Relaxed structures: ZrIn2Ga

One point defect at a time was put into ZrIn2Ga: Ga vacancy; In-on-Ga antisite; In vacancy. The perfect cell has 32 atoms. Its lattice was held, and the atoms relaxed.

ZrIn2Ga (P4/mmm), relaxed in PBEsol:
{"group": "P4/mmm", "cell": {"a": 4.158, "c": 4.664}, "sites": [["Ga", "1c", 0.5, 0.5, 0], ["In", "2e", 0, 0.5, 0.5], ["Zr", "1a", 0, 0, 0]]}

A neutral Ga vacancy in ZrIn2Ga (P4/mmm), 32-atom cell, relaxed in r2SCAN:
{"group": "I4/mmm", "cell": {"a": 11.851, "c": 9.426}, "sites": [["Ga", "2b", 0, 0, 0.5], ["Ga", "4c", 0, 0.5, 0], ["Ga", "8h", 0.2494, 0.2494, 0.5], ["In", "16k", 0.1259, 0.3741, 0.25], ["In", "16m", 0.123, 0.123, 0.2379], ["Zr", "8i", 0, 0.2611, 0], ["Zr", "8j", 0, 0.2463, 0.5]]}

A neutral Ga vacancy in ZrIn2Ga (P4/mmm), 32-atom cell, relaxed in PBEsol:
{"group": "I4/mmm", "cell": {"a": 11.761, "c": 9.329}, "sites": [["Ga", "2b", 0, 0, 0.5], ["Ga", "4c", 0, 0.5, 0], ["Ga", "8h", 0.2493, 0.2493, 0.5], ["In", "16k", 0.1259, 0.3741, 0.25], ["In", "16m", 0.1231, 0.1231, 0.2385], ["Zr", "8i", 0, 0.2606, 0], ["Zr", "8j", 0, 0.2468, 0.5]]}

A neutral In-on-Ga antisite in ZrIn2Ga (P4/mmm), 32-atom cell, relaxed in r2SCAN:
{"group": "I4/mmm", "cell": {"a": 11.851, "c": 9.426}, "sites": [["Ga", "2b", 0, 0, 0.5], ["Ga", "4c", 0, 0.5, 0], ["Ga", "8h", 0.2499, 0.2499, 0], ["In", "2a", 0, 0, 0], ["In", "16k", 0.1248, 0.3752, 0.25], ["In", "16m", 0.1263, 0.1263, 0.2506], ["Zr", "8i", 0, 0.2574, 0], ["Zr", "8j", 0, 0.2483, 0.5]]}

A neutral In-on-Ga antisite in ZrIn2Ga (P4/mmm), 32-atom cell, relaxed in PBEsol:
{"group": "I4/mmm", "cell": {"a": 11.761, "c": 9.329}, "sites": [["Ga", "2b", 0, 0, 0.5], ["Ga", "4c", 0, 0.5, 0], ["Ga", "8h", 0.2498, 0.2498, 0], ["In", "2a", 0, 0, 0], ["In", "16k", 0.1248, 0.3752, 0.25], ["In", "16m", 0.1263, 0.1263, 0.2509], ["Zr", "8i", 0, 0.2569, 0], ["Zr", "8j", 0, 0.2489, 0.5]]}

A neutral In vacancy in ZrIn2Ga (P4/mmm), 32-atom cell, relaxed in r2SCAN:
{"group": "Fmmm", "cell": {"a": 9.426, "b": 16.761, "c": 16.761}, "sites": [["Ga", "16k", 0.25, 0.1262, 0.25], ["Ga", "16o", 0.2398, 0.1205, 0.5], ["In", "4a", 0, 0, 0], ["In", "8c", 0, 0.25, 0.25], ["In", "8h", 0, 0.2472, 0], ["In", "8i", 0, 0, 0.2521], ["In", "16m", 0, 0.1183, 0.3833], ["In", "16m", 0, 0.125, 0.1255], ["Zr", "16j", 0.25, 0.25, 0.1239], ["Zr", "16n", 0.2453, 0, 0.1278]]}

A neutral In vacancy in ZrIn2Ga (P4/mmm), 32-atom cell, relaxed in PBEsol:
{"group": "Fmmm", "cell": {"a": 9.329, "b": 16.633, "c": 16.633}, "sites": [["Ga", "16k", 0.25, 0.1262, 0.25], ["Ga", "16o", 0.2412, 0.1205, 0.5], ["In", "4a", 0, 0, 0], ["In", "8c", 0, 0.25, 0.25], ["In", "8h", 0, 0.2472, 0], ["In", "8i", 0, 0, 0.2521], ["In", "16m", 0, 0.118, 0.3837], ["In", "16m", 0, 0.125, 0.1255], ["Zr", "16j", 0.25, 0.25, 0.1239], ["Zr", "16n", 0.2451, 0, 0.1279]]}
